Relaxed structures: Hf3In2

In Hf3In2 at 2 GPa, every Hf atom was replaced by V, Zr or Ta. Each began in the structure of Hf3In2, and the atoms and the lattice relaxed at 2 GPa within its symmetry.

Hf3In2 (R-3m), at 2 GPa, relaxed in LDA (VASP):
{"group": "R-3m", "cell": {"a": 4.828, "c": 14.98}, "sites": [["Hf", "3a", 0, 0, 0], ["Hf", "6c", 0, 0, 0.2031], ["In", "6c", 0, 0, 0.4052]]}

V3In2 (R-3m), at 2 GPa, relaxed in r2SCAN (VASP):
{"group": "R-3m", "cell": {"a": 4.517, "c": 13.66}, "sites": [["In", "6c", 0, 0, 0.399], ["V", "3a", 0, 0, 0], ["V", "6c", 0, 0, 0.1856]]}

V3In2 (R-3m), at 2 GPa, relaxed in PBEsol (Quantum ESPRESSO):
{"group": "R-3m", "cell": {"a": 4.478, "c": 13.545}, "sites": [["In", "6c", 0, 0, 0.3989], ["V", "3a", 0, 0, 0], ["V", "6c", 0, 0, 0.1854]]}

Zr3In2 (R-3m), at 2 GPa, relaxed in r2SCAN (VASP):
{"group": "R-3m", "cell": {"a": 4.979, "c": 15.41}, "sites": [["In", "6c", 0, 0, 0.407], ["Zr", "3a", 0, 0, 0], ["Zr", "6c", 0, 0, 0.2052]]}

Zr3In2 (R-3m), at 2 GPa, relaxed in PBEsol (Quantum ESPRESSO):
{"group": "R-3m", "cell": {"a": 4.922, "c": 15.246}, "sites": [["In", "6c", 0, 0, 0.4064], ["Zr", "3a", 0, 0, 0], ["Zr", "6c", 0, 0, 0.2045]]}

Ta3In2 (R-3m), at 2 GPa, relaxed in r2SCAN (VASP):
{"group": "R-3m", "cell": {"a": 4.802, "c": 14.262}, "sites": [["In", "6c", 0, 0, 0.401], ["Ta", "3a", 0, 0, 0], ["Ta", "6c", 0, 0, 0.1921]]}

Ta3In2 (R-3m), at 2 GPa, relaxed in PBEsol (Quantum ESPRESSO):
{"group": "R-3m", "cell": {"a": 4.762, "c": 14.15}, "sites": [["In", "6c", 0, 0, 0.4011], ["Ta", "3a", 0, 0, 0], ["Ta", "6c", 0, 0, 0.1925]]}

Ta3In2 (R-3m), at 2 GPa, relaxed in LDA (VASP):
{"group": "R-3m", "cell": {"a": 4.735, "c": 14.055}, "sites": [["In", "6c", 0, 0, 0.4011], ["Ta", "3a", 0, 0, 0], ["Ta", "6c", 0, 0, 0.1926]]}
